Crystal record: Pb3HgSe4 (R-3m)

The starting structure is that of Pb3CdSe4 (R-3m), with Cd replaced by Hg.

PBE: plane-wave DFT (VASP), gave the structure
PET-OMat-S: machine-learned potential, relaxed for itself

Computing times, on virtual CPUs of a shared server
Method | k-points | One run
PBE (VASP) | 7×7×7 | 3.1 min on 2 CPUs
PET-OMat-S | n/a | under 1 s on 1 CPU
One run is the wall time to compute the 8-atom cell from scratch, at fixed geometry with those k-points, plus any analysis of its bands, orbitals and charges, which differs between methods.

A machine-learned potential finds that this structure, once disturbed, distorts and gains at least 26 meV per atom. Spin-orbit coupling is left out of the properties listed below, though the crystal holds Hg and Pb. In PBE, the conduction edge lies off the points of symmetry and was only roughly located, which at times puts the electron mass 10% or more off.

The crystal is trigonal, R-3m (No. 166, hexagonal axes), with a = 4.339 Å, c = 42.028 Å. Its sites are Se 6c (0, 0, 0.1235), 6c (0, 0, 0.3705); Hg 3a (0, 0, 0); Pb 6c (0, 0, 0.2531), 3b (0, 0, 1/2). Hg has 6 Se at 2.95 Å; Pb has 6 Se at 3.09 to 3.10 Å.

Band gap (eV): PBE gives 0.39
Formation energy (eV/atom): PBE gives −0.425, PET-OMat-S gives −0.422
Volume per atom (Å³): PBE gives 28.55, PET-OMat-S gives 28.57
Harmonic-mean electron mass (m_e): PBE gives 0.197
Harmonic-mean hole mass (m_e): PBE gives 0.55

In PBE the gap is indirect; the valence edge is mainly Se p; the conduction edge is mainly Hg s and Pb p. The tight-binding model GFN1-xTB disagrees on the volume per atom, giving 25.21 Å³.

At 0 K, PET-OMat-S finds it unstable against strain.